HfVMnOs (F-43m)

HfVMnOs was built from ZrMoMnOs (F-43m; itself made from Ta2MnOs by substitution) by replacing Mo by V, then replacing Zr by Hf.

The geometry is from PBE (Quantum ESPRESSO, 45 Ry cutoff) under symmetry constraints. Values from the machine-learned potential SevenNet-0 follow a separate relaxation.

Computing times, on virtual CPUs of a shared server
Method | k-points | One run
PBE (Quantum ESPRESSO) | 11×11×11 | 84 s on 2 CPUs
r2SCAN (VASP) | 11×11×11 | not given
SevenNet-0 | n/a | under 1 s on 1 CPU
One run is the wall time to compute the 4-atom cell from scratch, at fixed geometry with those k-points, plus any analysis of its bands, orbitals and charges, which differs between methods.

The density of states is a broadened average over interpolated bands, and can be 20% or more from the value at the Fermi level itself. The orbitals' densities at the program's own Fermi level add up to more than the PBE density of states. Two such values in three are over 10% too low, and some by half. The properties listed below are for a state with no moment on Mn. The formation energy's elemental references include antiferromagnetic fcc Mn. The Fermi velocity is from interpolated bands, which at times puts it 10 to 20% too low.

The crystal is cubic (F-43m). Its primitive cell in JSON:
{"lattice_angstrom": [[0.0, 3.0882, 3.0882], [3.0882, 0.0, 3.0882], [3.0882, 3.0882, 0.0]], "species": ["Mn", "Hf", "V", "Os"], "fractional": [[0.5, 0.5, 0.5], [0.75, 0.75, 0.75], [0.25, 0.25, 0.25], [0.0, 0.0, 0.0]]}

Property | Method and value
Formation energy (eV/atom) | PBE gives −0.296, SevenNet-0 gives −0.284
Volume per atom (Å³) | PBE gives 14.73, SevenNet-0 gives 14.93
Bulk modulus (GPa) | SevenNet-0 gives 170
Density of states at E_F (states/eV per atom) | PBE gives 0.27
Mean Fermi velocity (10⁵ m/s) | PBE gives 3.7

It has no band gap in PBE, and the states at the Fermi level are mainly Mn d and V d.

At 0 K, SevenNet-0 finds no imaginary vibration in a supercell of 32 atoms.